In5P4As (R-3m)

The starting structure is that of InP (Fm-3m), with 1/5 of the P replaced by As in one ordered arrangement.

r2SCAN: meta-GGA DFT (our DFT code), gave the structure
PBEsol: plane-wave DFT (our DFT code), relaxed for itself
MACE-MPA-0: machine-learned potential, relaxed for itself

Computing times, on virtual CPUs of a shared AMD EPYC server
Method | k-points | One run
r2SCAN (our DFT code) | 10×10×10 | 2.5 min on 1 CPU
r2SCAN (VASP) | 10×10×10 | not given
PBEsol (our DFT code) | 10×10×10 | 1.7 min on 1 CPU
TM (VASP) | 10×10×10 | not given
r2SCAN+SOC (our DFT code) | 10×10×10 | 2.3 min on 4 CPUs
HSE06 (our DFT code) | 10×10×10 | 2 min on 16 CPUs
MACE-MPA-0 | n/a | under 1 s on 1 CPU
One run is the wall time to compute the 10-atom cell from scratch, at fixed geometry with those k-points, plus any analysis of its bands, orbitals and charges, which differs between methods.

The formation energy's elemental references include orthorhombic P. The density of states is a broadened average over interpolated bands, and can be 20% or more from the value at the Fermi level itself.

Method | Formation energy (eV/atom) | Volume per atom (Å³) | Bulk modulus (GPa) | Density of states at E_F (states/eV per atom)
r2SCAN | −0.113 | 21.18 | n/a | 0.44
PBEsol | −0.039 | 20.77 | n/a | 0.47
MACE-MPA-0 | −0.004 | 21.56 | 76 | n/a

It has no band gap in r2SCAN. It has none in HSE06 either. With 13×13×13 k-points in place of 10×10×10, r2SCAN gives a density of states at E_F of 0.48 states/eV per atom.

A sample of this composition has been made, with a cell that fits F-43m (quoted by Kekelidze et al., 2022).

At 0 K, MACE-MPA-0 finds no imaginary vibration in a supercell of 40 atoms.

data_In5P4As
_symmetry_space_group_name_H-M 'R-3m'
_symmetry_Int_Tables_number 166
_cell_length_a 3.906
_cell_length_b 3.906
_cell_length_c 48.092
_cell_angle_alpha 90
_cell_angle_beta 90
_cell_angle_gamma 120
loop_
_atom_site_label
_atom_site_fract_x
_atom_site_fract_y
_atom_site_fract_z
P1 0 0 0.1996
P2 0 0 0.4011
As1 0 0 0
In1 0 0 0.1014
In2 0 0 0.5
In3 0 0 0.2973